Relaxed structures: Y2Sc2AlN5

In Y2Sc2AlN5, every Sc atom was replaced by Ga or In. Each began in the structure of Y2Sc2AlN5, and the atoms and the lattice relaxed within its symmetry.

Y2Sc2AlN5 (R-3m), relaxed in HSE06 (our DFT code):
{"group": "R-3m", "cell": {"a": 3.242, "c": 39.377}, "sites": [["Al", "3a", 0, 0, 0], ["N", "3b", 0, 0, 0.5], ["N", "6c", 0, 0, 0.1014], ["N", "6c", 0, 0, 0.3051], ["Sc", "6c", 0, 0, 0.1993], ["Y", "6c", 0, 0, 0.3979]]}

Y2Sc2AlN5 (R-3m), relaxed in r2SCAN (our DFT code):
{"group": "R-3m", "cell": {"a": 3.25, "c": 39.503}, "sites": [["Al", "3a", 0, 0, 0], ["N", "3b", 0, 0, 0.5], ["N", "6c", 0, 0, 0.1014], ["N", "6c", 0, 0, 0.3052], ["Sc", "6c", 0, 0, 0.1992], ["Y", "6c", 0, 0, 0.3979]]}

Y2Sc2AlN5 (R-3m), relaxed in AM05 (VASP):
{"group": "R-3m", "cell": {"a": 3.232, "c": 39.22}, "sites": [["Al", "3a", 0, 0, 0], ["N", "3b", 0, 0, 0.5], ["N", "6c", 0, 0, 0.1014], ["N", "6c", 0, 0, 0.3051], ["Sc", "6c", 0, 0, 0.1992], ["Y", "6c", 0, 0, 0.3979]]}

Y2Sc2AlN5 (R-3m), relaxed in r2SCAN+rVV10 (our DFT code):
{"group": "R-3m", "cell": {"a": 3.243, "c": 39.427}, "sites": [["Al", "3a", 0, 0, 0], ["N", "3b", 0, 0, 0.5], ["N", "6c", 0, 0, 0.1015], ["N", "6c", 0, 0, 0.3052], ["Sc", "6c", 0, 0, 0.1992], ["Y", "6c", 0, 0, 0.3979]]}

Y2Ga2AlN5 (R-3m), unstable to distortion according to a learned potential, relaxed in HSE06 (our DFT code):
{"group": "R-3m", "cell": {"a": 3.183, "c": 38.077}, "sites": [["Al", "3a", 0, 0, 0], ["Ga", "6c", 0, 0, 0.1981], ["N", "3b", 0, 0, 0.5], ["N", "6c", 0, 0, 0.1048], ["N", "6c", 0, 0, 0.304], ["Y", "6c", 0, 0, 0.4007]]}

Y2Ga2AlN5 (R-3m), unstable to distortion according to a learned potential, relaxed in r2SCAN (our DFT code):
{"group": "R-3m", "cell": {"a": 3.192, "c": 38.205}, "sites": [["Al", "3a", 0, 0, 0], ["Ga", "6c", 0, 0, 0.1981], ["N", "3b", 0, 0, 0.5], ["N", "6c", 0, 0, 0.1049], ["N", "6c", 0, 0, 0.3041], ["Y", "6c", 0, 0, 0.4007]]}

Y2Ga2AlN5 (R-3m), unstable to distortion according to a learned potential, relaxed in r2SCAN+rVV10 (our DFT code):
{"group": "R-3m", "cell": {"a": 3.185, "c": 38.125}, "sites": [["Al", "3a", 0, 0, 0], ["Ga", "6c", 0, 0, 0.198], ["N", "3b", 0, 0, 0.5], ["N", "6c", 0, 0, 0.105], ["N", "6c", 0, 0, 0.3041], ["Y", "6c", 0, 0, 0.4008]]}

Y2In2AlN5 (R-3m), relaxed in HSE06 (our DFT code):
{"group": "R-3m", "cell": {"a": 3.299, "c": 39.511}, "sites": [["Al", "3a", 0, 0, 0], ["In", "6c", 0, 0, 0.2005], ["N", "3b", 0, 0, 0.5], ["N", "6c", 0, 0, 0.0989], ["N", "6c", 0, 0, 0.3052], ["Y", "6c", 0, 0, 0.3972]]}

Y2In2AlN5 (R-3m), relaxed in AM05 (VASP):
{"group": "R-3m", "cell": {"a": 3.3, "c": 39.38}, "sites": [["Al", "3a", 0, 0, 0], ["In", "6c", 0, 0, 0.2008], ["N", "3b", 0, 0, 0.5], ["N", "6c", 0, 0, 0.0985], ["N", "6c", 0, 0, 0.3052], ["Y", "6c", 0, 0, 0.3971]]}

Y2In2AlN5 (R-3m), relaxed in r2SCAN+rVV10 (our DFT code):
{"group": "R-3m", "cell": {"a": 3.303, "c": 39.565}, "sites": [["Al", "3a", 0, 0, 0], ["In", "6c", 0, 0, 0.2005], ["N", "3b", 0, 0, 0.5], ["N", "6c", 0, 0, 0.099], ["N", "6c", 0, 0, 0.3053], ["Y", "6c", 0, 0, 0.3973]]}

Y2Ga2AlN5 (R-3m), held on the lattice of Y2Sc2AlN5, relaxed in HSE06 (our DFT code):
{"group": "R-3m", "cell": {"a": 3.242, "c": 39.378}, "sites": [["Al", "3a", 0, 0, 0], ["Ga", "6c", 0, 0, 0.1983], ["N", "3b", 0, 0, 0.5], ["N", "6c", 0, 0, 0.1044], ["N", "6c", 0, 0, 0.3038], ["Y", "6c", 0, 0, 0.4006]]}

Y2Ga2AlN5 (R-3m), held on the lattice of Y2Sc2AlN5, relaxed in r2SCAN (our DFT code):
{"group": "R-3m", "cell": {"a": 3.25, "c": 39.504}, "sites": [["Al", "3a", 0, 0, 0], ["Ga", "6c", 0, 0, 0.1983], ["N", "3b", 0, 0, 0.5], ["N", "6c", 0, 0, 0.1044], ["N", "6c", 0, 0, 0.3039], ["Y", "6c", 0, 0, 0.4006]]}

Y2Ga2AlN5 (R-3m), held on the lattice of Y2Sc2AlN5, relaxed in r2SCAN+rVV10 (our DFT code):
{"group": "R-3m", "cell": {"a": 3.243, "c": 39.427}, "sites": [["Al", "3a", 0, 0, 0], ["Ga", "6c", 0, 0, 0.1982], ["N", "3b", 0, 0, 0.5], ["N", "6c", 0, 0, 0.1045], ["N", "6c", 0, 0, 0.3039], ["Y", "6c", 0, 0, 0.4006]]}
